Monoclinic TiCo2As12 from first principles

The starting structure is that of TiMn2P12 (C2/c), with Mn replaced by Co, and P replaced by As.

VASP relaxed the atoms and the lattice in PBE, with PBE PAW potentials (Ti_pv, Co, As), a 520 eV cutoff, Gaussian smearing of 0.1 eV and 5×5×3 k-points along the computed cell's own vectors. The spins are collinear and spin–orbit coupling is left out, so no moment has an orbital part. An atom's moment is the part within a sphere round it, so the atoms' moments needn't add up to the cell's.

Computing times, on virtual CPUs of a shared server
Method | k-points | Work | Runs | Total CPU time
PBE (VASP) | 5×5×3 | 1 cell of 30 atoms, relaxed | 4 | 8.2 h
A total includes any relaxation, mostly from another method's geometry, and further runs for band edges, spin states, other properties or references, whose cells and meshes can differ.

The PBE formation energy is against the pure elements, each relaxed by the same method, and has no fitted corrections. In a test on known compounds, such values lay typically 0.05 eV per atom from measured enthalpies, and over 0.18 in one case of ten. It doesn't show whether the crystal is stable against other compounds.

Property | Method and value
Net spin moment of the 30-atom cell | PBE gives 0.00 μB
Formation energy | PBE gives −0.219 eV/atom
Volume | PBE gives 18.50 Å³ per atom

In PBE the state given has no atom with a moment of 0.1 μB or more, and no gap or one of under 0.1 eV. Its spins started with sizes of 2.5 μB on Co. The crystal was first relaxed from a start with parallel spins, and two other patterns of signs were then tried at that geometry. Both ended with much the same moments as the first. An order that wasn't tried may lie lower. The relaxation kept the symmetry of the atoms and their starting spins. Any distortions of under 0.02 Å were then averaged out.

The crystal is monoclinic (C2/c). Its 30-atom cell in POSCAR format:
TiCo2As12
1.0
8.8965 -3.062 -0.0556
8.8965 3.062 -0.0556
-5.0936 0 10.2213
Ti Co As
2 4 24
Direct
0.2992 0.7008 0.25
0.7008 0.2992 0.75
0.0119 0.6519 0.4542
0.3481 0.9881 0.0458
0.6519 0.0119 0.9542
0.9881 0.3481 0.5458
0.9554 0.598 0.9228
0.402 0.0446 0.5772
0.0446 0.402 0.0772
0.598 0.9554 0.4228
0.3096 0.5633 0.8237
0.4367 0.6904 0.6763
0.3213 0.9744 0.2371
0.0256 0.6787 0.2629
0.6787 0.0256 0.7629
0.9744 0.3213 0.7371
0.9314 0.0073 0.0795
0.9927 0.0686 0.4205
0.0686 0.9927 0.9205
0.0073 0.9314 0.5795
0.4286 0.3526 0.5034
0.6474 0.5714 0.9966
0.5714 0.6474 0.4966
0.3526 0.4286 0.0034
0.6217 0.9979 0.1423
0.0021 0.3783 0.3577
0.3783 0.0021 0.8577
0.9979 0.6217 0.6423
0.5633 0.3096 0.3237
0.6904 0.4367 0.1763

Spin moments in μB, in the same order of atoms:
PBE: 0.00 0.00 0.00 0.00 0.00 0.00 0.00 0.00 0.00 0.00 0.00 0.00 0.00 0.00 0.00 0.00 0.00 0.00 0.00 0.00 0.00 0.00 0.00 0.00 0.00 0.00 0.00 0.00 0.00 0.00